Orthorhombic WMo3O8 from first principles

WMo3O8 was derived from WRu3O8 (Cmmm; itself made from RuO2 by substitution) by replacing Ru by Mo.

How was it computed?
PBE: plane-wave DFT (VASP), gave the structure

Computing times, on virtual CPUs of a shared server
Method | k-points | One run
PBE (VASP) | 6×6×5 | 2.9 min on 2 CPUs
r2SCAN (VASP) | 6×6×5 | 2.8 min on 4 CPUs
One run is the wall time to compute the 12-atom cell from scratch, at fixed geometry with those k-points, plus any analysis of its bands, orbitals and charges, which differs between methods.

The density of states is a broadened average over interpolated bands, and can be 20% or more from the value at the Fermi level itself.

Where are the atoms?
{"space_group": "Cmmm (No. 65)", "abc_angstrom": [6.996, 7.016, 5.499], "angles": [90, 90, 90], "sites": [["O", "4g", 0.2243, 0, 0], ["O", "8n", 0, 0.2846, 0.2453], ["O", "4h", 0.2092, 0, 0.5], ["Mo", "4k", 0, 0, 0.2296], ["Mo", "2c", 0, 0.5, 0.5], ["W", "2b", 0, 0.5, 0]]}

What does the calculation predict?
Method | Formation energy (eV/atom) | Volume per atom (Å³) | Density of states within 0.4 eV of E_F (states/eV per atom)
PBE | −1.916 | 11.25 | 0.31

It has no band gap in PBE, and the states at the Fermi level are mainly Mo d. The machine-learned potential MACE-MPA-0 has no result, as it relaxes the crystal to another structure.